Relaxed structures: GaAlAsSb

In GaAlAsSb, every As atom was replaced by N or P. Each began in the structure of GaAlAsSb, and the atoms and the lattice relaxed within its symmetry.

GaAlAsSb (Pmc21), relaxed in r2SCAN (VASP):
{"group": "Pmc2_1", "cell": {"a": 4.176, "b": 7.22, "c": 6.878}, "sites": [["Al", "2a", 0, 0.3482, 0.9864], ["As", "2a", 0, 0.338, 0.6262], ["Ga", "2b", 0.5, 0.1802, 0.5123], ["Sb", "2b", 0.5, 0.1695, 0.1271]]}

GaAlAsSb (Pmc21), relaxed in PBEsol (VASP):
{"group": "Pmc2_1", "cell": {"a": 4.167, "b": 7.208, "c": 6.865}, "sites": [["Al", "2a", 0, 0.3481, 0.9863], ["As", "2a", 0, 0.337, 0.6255], ["Ga", "2b", 0.5, 0.1797, 0.5126], ["Sb", "2b", 0.5, 0.1693, 0.1276]]}

GaAlAsSb (Pmc21), relaxed in SG4 (VASP):
{"group": "Pmc2_1", "cell": {"a": 4.157, "b": 7.19, "c": 6.845}, "sites": [["Al", "2a", 0, 0.3485, 0.9861], ["As", "2a", 0, 0.337, 0.6255], ["Ga", "2b", 0.5, 0.1802, 0.5128], ["Sb", "2b", 0.5, 0.1693, 0.1275]]}

GaAlAsSb (Pmc21), relaxed in WC (GPAW):
{"group": "Pmc2_1", "cell": {"a": 4.171, "b": 7.205, "c": 6.863}, "sites": [["Al", "2a", 0, 0.3478, 0.9869], ["As", "2a", 0, 0.3374, 0.6261], ["Ga", "2b", 0.5, 0.179, 0.512], ["Sb", "2b", 0.5, 0.1699, 0.1271]]}

GaAlNSb (Pmc21), relaxed in r2SCAN (VASP):
{"group": "Pmc2_1", "cell": {"a": 3.699, "b": 6.573, "c": 6.052}, "sites": [["Al", "2a", 0, 0.3953, 0.9406], ["Ga", "2b", 0.5, 0.2363, 0.5556], ["N", "2a", 0, 0.3753, 0.6294], ["Sb", "2b", 0.5, 0.1647, 0.1263]]}

GaAlNSb (Pmc21), relaxed in PBEsol (VASP):
{"group": "Pmc2_1", "cell": {"a": 3.639, "b": 6.587, "c": 6.073}, "sites": [["Al", "2a", 0, 0.3985, 0.9383], ["Ga", "2b", 0.5, 0.2368, 0.5572], ["N", "2a", 0, 0.3734, 0.6284], ["Sb", "2b", 0.5, 0.1628, 0.1281]]}

GaAlNSb (Pmc21), relaxed in WC (SIESTA):
{"group": "Pmc2_1", "cell": {"a": 3.674, "b": 6.616, "c": 6.107}, "sites": [["Al", "2a", 0, 0.3979, 0.9396], ["Ga", "2b", 0.5, 0.2342, 0.5564], ["N", "2a", 0, 0.3727, 0.6291], ["Sb", "2b", 0.5, 0.1657, 0.1269]]}

GaAlPSb (Pmc21), relaxed in PBEsol (VASP):
{"group": "Pmc2_1", "cell": {"a": 4.078, "b": 7.075, "c": 6.734}, "sites": [["Al", "2a", 0, 0.3547, 0.9795], ["Ga", "2b", 0.5, 0.1882, 0.519], ["P", "2a", 0, 0.3405, 0.6254], ["Sb", "2b", 0.5, 0.1692, 0.1281]]}

GaAlPSb (Pmc21), relaxed in SG4 (VASP):
{"group": "Pmc2_1", "cell": {"a": 4.067, "b": 7.054, "c": 6.714}, "sites": [["Al", "2a", 0, 0.3551, 0.979], ["Ga", "2b", 0.5, 0.1889, 0.5195], ["P", "2a", 0, 0.3405, 0.6254], ["Sb", "2b", 0.5, 0.1692, 0.1281]]}

GaAlPSb (Pmc21), relaxed in WC (GPAW):
{"group": "Pmc2_1", "cell": {"a": 4.09, "b": 7.075, "c": 6.734}, "sites": [["Al", "2a", 0, 0.3545, 0.9802], ["Ga", "2b", 0.5, 0.1867, 0.5181], ["P", "2a", 0, 0.3409, 0.6263], ["Sb", "2b", 0.5, 0.1703, 0.1274]]}

GaAlPSb (Pmc21), held on the lattice of GaAlAsSb, relaxed in r2SCAN (VASP):
{"group": "Pmc2_1", "cell": {"a": 4.18, "b": 7.217, "c": 6.875}, "sites": [["Al", "2a", 0, 0.3548, 0.9806], ["Ga", "2b", 0.5, 0.1878, 0.518], ["P", "2a", 0, 0.3417, 0.6267], ["Sb", "2b", 0.5, 0.1708, 0.1267]]}

GaAlPSb (Pmc21), held on the lattice of GaAlAsSb, relaxed in PBEsol (VASP):
{"group": "Pmc2_1", "cell": {"a": 4.172, "b": 7.203, "c": 6.861}, "sites": [["Al", "2a", 0, 0.355, 0.9803], ["Ga", "2b", 0.5, 0.1878, 0.5185], ["P", "2a", 0, 0.3407, 0.626], ["Sb", "2b", 0.5, 0.1706, 0.1272]]}

GaAlPSb (Pmc21), held on the lattice of GaAlAsSb, relaxed in WC (SIESTA):
{"group": "Pmc2_1", "cell": {"a": 4.191, "b": 7.235, "c": 6.887}, "sites": [["Al", "2a", 0, 0.3547, 0.981], ["Ga", "2b", 0.5, 0.1873, 0.518], ["P", "2a", 0, 0.3412, 0.6267], ["Sb", "2b", 0.5, 0.1714, 0.1263]]}
